Monoclinic LiAgV2O4 from first principles

LiAgV2O4 was modelled from LiAgNi2O4 (P2/m; itself made from LiNiO2 by substitution) by replacing Ni by V.

Method
We optimised the atoms and lattice with plane-wave PBE in VASP, keeping the symmetry. For comparison we relaxed it with the machine-learned potential PET-OMat-S.

Computing times, on virtual CPUs of a shared server
Method | k-points | One run
PBE (VASP) | 8×13×8 | 2.9 min on 12 CPUs
PET-OMat-S | n/a | under 1 s on 1 CPU
One run is the wall time to compute the 8-atom cell from scratch, at fixed geometry with those k-points, plus any analysis of its bands, orbitals and charges, which differs between methods.

The cell's proportions changed by 78% as it relaxed. The density of states is a broadened average over interpolated bands, and can be 20% or more from the value at the Fermi level itself. PBE often misses the gap of magnetic compounds like this one. The spins were started parallel, and another order may lie lower.

Structure
The crystal is monoclinic (P2/m). Its primitive cell in extended XYZ format, in Å:
8
Lattice="4.819 0 1.5882 0 3.0869 0 -0.2481 0 6.3148" pbc="T T T"
Li 2.41 1.543 0.794
O 4.231 0 3.534
O 0.34 0 4.369
O 1.839 1.543 2.653
O 2.732 1.543 5.25
V 2.285 0 3.951
V -0.124 1.543 3.157
Ag 0 0 0

Stability
At 0 K, PET-OMat-S finds no imaginary vibration in a supercell of 32 atoms.

Properties
Property | PBE | PET-OMat-S
Formation energy (eV/atom) | −1.752 | n/a
Spin moment per atom (μB) | 0.50 | n/a
Volume per atom (Å³) | 11.89 | 12.47
Bulk modulus (GPa) | n/a | 121
Density of states at E_F (states/eV per atom) | 0.57 | n/a

It has no band gap in PBE, and the states at the Fermi level are mainly V d.